Relaxed structures: La2RuAgC

In La2RuAgC, every La atom was replaced by Sc or Lu. Each began in the structure of La2RuAgC, and the atoms and the lattice relaxed within its symmetry.

La2RuAgC (P4/mmm), relaxed in vdW-DF2 (VASP):
{"group": "P4/mmm", "cell": {"a": 5.5, "c": 3.998}, "sites": [["Ag", "1c", 0.5, 0.5, 0], ["C", "1b", 0, 0, 0.5], ["La", "2e", 0, 0.5, 0.5], ["Ru", "1a", 0, 0, 0]]}

La2RuAgC (P4/mmm), relaxed in LAK (VASP):
{"group": "P4/mmm", "cell": {"a": 5.449, "c": 3.957}, "sites": [["Ag", "1c", 0.5, 0.5, 0], ["C", "1b", 0, 0, 0.5], ["La", "2e", 0, 0.5, 0.5], ["Ru", "1a", 0, 0, 0]]}

Sc2RuAgC (P4/mmm), relaxed in vdW-DF2 (VASP):
{"group": "P4/mmm", "cell": {"a": 4.691, "c": 3.952}, "sites": [["Ag", "1c", 0.5, 0.5, 0], ["C", "1b", 0, 0, 0.5], ["Ru", "1a", 0, 0, 0], ["Sc", "2e", 0, 0.5, 0.5]]}

Sc2RuAgC (P4/mmm), relaxed in LAK (VASP):
{"group": "P4/mmm", "cell": {"a": 4.65, "c": 3.908}, "sites": [["Ag", "1c", 0.5, 0.5, 0], ["C", "1b", 0, 0, 0.5], ["Ru", "1a", 0, 0, 0], ["Sc", "2e", 0, 0.5, 0.5]]}

Lu2RuAgC (P4/mmm), relaxed in PBEsol (our DFT code):
{"group": "P4/mmm", "cell": {"a": 4.77, "c": 3.852}, "sites": [["Ag", "1c", 0.5, 0.5, 0], ["C", "1b", 0, 0, 0.5], ["Lu", "2e", 0, 0.5, 0.5], ["Ru", "1a", 0, 0, 0]]}

Lu2RuAgC (P4/mmm), relaxed in vdW-DF2 (VASP):
{"group": "P4/mmm", "cell": {"a": 4.956, "c": 3.96}, "sites": [["Ag", "1c", 0.5, 0.5, 0], ["C", "1b", 0, 0, 0.5], ["Lu", "2e", 0, 0.5, 0.5], ["Ru", "1a", 0, 0, 0]]}

Lu2RuAgC (P4/mmm), relaxed in LAK (VASP):
{"group": "P4/mmm", "cell": {"a": 4.885, "c": 3.907}, "sites": [["Ag", "1c", 0.5, 0.5, 0], ["C", "1b", 0, 0, 0.5], ["Lu", "2e", 0, 0.5, 0.5], ["Ru", "1a", 0, 0, 0]]}

Lu2RuAgC (P4/mmm), held on the lattice of La2RuAgC, relaxed in r2SCAN (our DFT code):
{"group": "P4/mmm", "cell": {"a": 5.355, "c": 3.902}, "sites": [["Ag", "1c", 0.5, 0.5, 0], ["C", "1b", 0, 0, 0.5], ["Lu", "2e", 0, 0.5, 0.5], ["Ru", "1a", 0, 0, 0]]}

Lu2RuAgC (P4/mmm), held on the lattice of La2RuAgC, relaxed in PBEsol (our DFT code):
{"group": "P4/mmm", "cell": {"a": 5.269, "c": 3.883}, "sites": [["Ag", "1c", 0.5, 0.5, 0], ["C", "1b", 0, 0, 0.5], ["Lu", "2e", 0, 0.5, 0.5], ["Ru", "1a", 0, 0, 0]]}

Lu2RuAgC (P4/mmm), held on the lattice of La2RuAgC, relaxed in vdW-DF2 (VASP):
{"group": "P4/mmm", "cell": {"a": 5.5, "c": 3.998}, "sites": [["Ag", "1c", 0.5, 0.5, 0], ["C", "1b", 0, 0, 0.5], ["Lu", "2e", 0, 0.5, 0.5], ["Ru", "1a", 0, 0, 0]]}

Lu2RuAgC (P4/mmm), held on the lattice of La2RuAgC, relaxed in LAK (VASP):
{"group": "P4/mmm", "cell": {"a": 5.449, "c": 3.957}, "sites": [["Ag", "1c", 0.5, 0.5, 0], ["C", "1b", 0, 0, 0.5], ["Lu", "2e", 0, 0.5, 0.5], ["Ru", "1a", 0, 0, 0]]}
